Relaxed structures: Sc3InN

Biaxial strain was applied to Sc3InN in the (001) plane. Positive strain is tensile. The atoms and the rest of the lattice relaxed, so that the only stress is the imposed one.

Sc3InN (Pm-3m), -1.5% biaxial strain in the (001) plane, relaxed in PBEsol (Quantum ESPRESSO):
{"group": "P4/mmm", "cell": {"a": 4.35, "c": 4.449}, "sites": [["In", "1a", 0, 0, 0], ["N", "1d", 0.5, 0.5, 0.5], ["Sc", "1c", 0.5, 0.5, 0], ["Sc", "2e", 0, 0.5, 0.5]]}

Sc3InN (Pm-3m), -3% biaxial strain in the (001) plane, relaxed in PBEsol (Quantum ESPRESSO):
{"group": "P4/mmm", "cell": {"a": 4.284, "c": 4.483}, "sites": [["In", "1a", 0, 0, 0], ["N", "1d", 0.5, 0.5, 0.5], ["Sc", "1c", 0.5, 0.5, 0], ["Sc", "2e", 0, 0.5, 0.5]]}

Sc3InN (Pm-3m), -4.5% biaxial strain in the (001) plane, relaxed in PBEsol (Quantum ESPRESSO):
{"group": "P4/mmm", "cell": {"a": 4.218, "c": 4.519}, "sites": [["In", "1a", 0, 0, 0], ["N", "1d", 0.5, 0.5, 0.5], ["Sc", "1c", 0.5, 0.5, 0], ["Sc", "2e", 0, 0.5, 0.5]]}

Sc3InN (Pm-3m), -4.5% biaxial strain in the (001) plane, other dimensions held, relaxed in PBEsol (Quantum ESPRESSO):
{"group": "P4/mmm", "cell": {"a": 4.218, "c": 4.416}, "sites": [["In", "1a", 0, 0, 0], ["N", "1d", 0.5, 0.5, 0.5], ["Sc", "1c", 0.5, 0.5, 0], ["Sc", "2e", 0, 0.5, 0.5]]}
